BaAuInGe2 (I4mm)

This crystal was modelled from BaAuAlGe2 (I4mm) by replacing Al by In.

Our DFT code relaxed the cell in r2SCAN, with our DFT code's soft PAW datasets, plane waves to 500 eV, Gaussian smearing of 0.1 eV. A copy was also relaxed with the hybrid HSE06 (our DFT code).

Computing times, on virtual CPUs of a shared AMD EPYC server
Method | k-points | One run
r2SCAN (our DFT code) | 9×9×9 | 92 s on 1 CPU
OFR2 (VASP) | 9×9×9 | not given
r2SCAN+SOC (our DFT code) | 9×9×9 | 2 min on 2 CPUs
HSE06 (our DFT code) | 7×7×7 | 87 s on 4 CPUs
HSEsol+SOC (our DFT code) | 7×7×7 | 2.9 min on 16 CPUs
One run is the wall time to compute the 5-atom cell from scratch, at fixed geometry with those k-points, plus any analysis of its bands, orbitals and charges, which differs between methods.

The plasma energy is the unscreened one, from the bands' slopes on the Fermi surface, which was sampled on a fine grid of its own, and not on the k-mesh. It is not the plasmon's energy, which is shifted by transitions between bands. Among metals that have been measured, Drude fits to optical data mostly come within 10% of such values for simple and noble metals. They are up to about 40% lower for transition metals and their compounds, and lower still for strongly correlated ones. The mean over directions is a root mean square. Spin-orbit coupling can matter with Au: in tests on metals with 5d elements, it lowered the plasma energy by 5% typically and 17% at most. The resistivity is only the part that phonons cause in a perfect, ordered crystal, by the Boltzmann equation with harmonic phonons and no thermal expansion. In tests, half of 74 compounds measured 1.1 to 2 times r2SCAN's value, or 1.2 to 2.1 times PBEsol's, in part from their defects. A quarter measured more, carbides often several times as much, and a few about a third less than was computed. Spin-orbit coupling is left out, and can matter with Au: in tests with Ta, W, Re, Ir and Pt, leaving it out put the resistivity 4 to 36% low. The mean over directions is the inverse of the mean conductivity, and is near a polycrystal's value. HSE06 tends to make a metal's bands too wide and its moments too large, so a GGA is often nearer to measurement.

Formation energy (eV/atom): r2SCAN gives −0.491, HSE06 gives −0.446
Volume per atom (Å³): r2SCAN gives 24.67, HSE06 gives 24.64
Resistivity from phonons at 300 K (mean over directions), in μΩ cm: r2SCAN gives 17.4
Drude plasma energy (mean over directions), in eV: r2SCAN gives 5.37

It has no band gap in r2SCAN. It has none in HSE06 or HSEsol+SOC either.

At 0 K, r2SCAN finds no imaginary vibration in a supercell of 135 atoms.

The crystal is tetragonal (I4mm). Its primitive cell in POSCAR format:
BaAuInGe2
1.0
-4.7973 0 0
0 4.7973 0
2.3987 -2.3987 -5.3592
In Ge Ba Au
1 2 1 1
Direct
0.3809 0.3809 0.7619
0.7429 0.2429 0.4858
0.2429 0.7429 0.4858
0.9986 0.9986 0.9972
0.6394 0.6394 0.2789